Computed properties of HfSn2SiO8 (Cmmm)

The starting structure is that of SnO2 (P4_2/mnm), with 1/4 of the Sn replaced by Hf and 1/4 of the Sn replaced by Si in one ordered arrangement.

We optimised the atoms and lattice with plane-wave PBEsol in VASP, keeping the symmetry. We then ran the hybrid HSE06@PBE (GPAW) on the result. For comparison we relaxed it with the machine-learned potential MACE-MPA-0.

Computing times, on virtual CPUs of a shared server
Method | k-points | One run
PBEsol (VASP) | 5×5×4 | not given
revTPSS (VASP) | 5×5×4 | not given
HSE06@PBE (GPAW) | 3×3×2 | 3.7 min on 2 CPUs
MACE-MPA-0 | n/a | under 1 s on 1 CPU
One run is the wall time to compute the 12-atom cell from scratch, at fixed geometry with those k-points, plus any analysis of its bands, orbitals and charges, which differs between methods.

{"space_group": "Cmmm (No. 65)", "abc_angstrom": [6.53, 6.586, 6.178], "angles": [90, 90, 90], "sites": [["O", "8o", 0.1825, 0, 0.2223], ["O", "4i", 0, 0.2808, 0], ["O", "4j", 0, 0.3082, 0.5], ["Si", "2a", 0, 0, 0], ["Sn", "4l", 0, 0.5, 0.2386], ["Hf", "2d", 0, 0, 0.5]]}

Hf has 6 O at 2.03 to 2.09 Å; Si has 6 O at 1.82 to 1.85 Å; Sn has 6 O at 2.05 to 2.08 Å.

At 0 K, PBEsol finds no imaginary vibration at the zone centre.

Property | Method and value
Band gap (eV) | PBEsol gives 2.17, HSE06@PBE gives 4.07
Formation energy (eV/atom) | PBEsol gives −2.412, MACE-MPA-0 gives −2.440
Volume per atom (Å³) | PBEsol gives 11.07, MACE-MPA-0 gives 11.37
Mean static permittivity | PBEsol gives 21.5
Bulk modulus (GPa) | PBEsol gives 219, MACE-MPA-0 gives 196
Harmonic-mean electron mass (m_e) | PBEsol gives 0.295
Harmonic-mean hole mass (m_e) | PBEsol gives 1.76
Mean electronic permittivity | PBEsol gives 4.40

In PBEsol the gap is direct; the valence edge is mainly O p; the conduction edge is mainly Sn s and O s.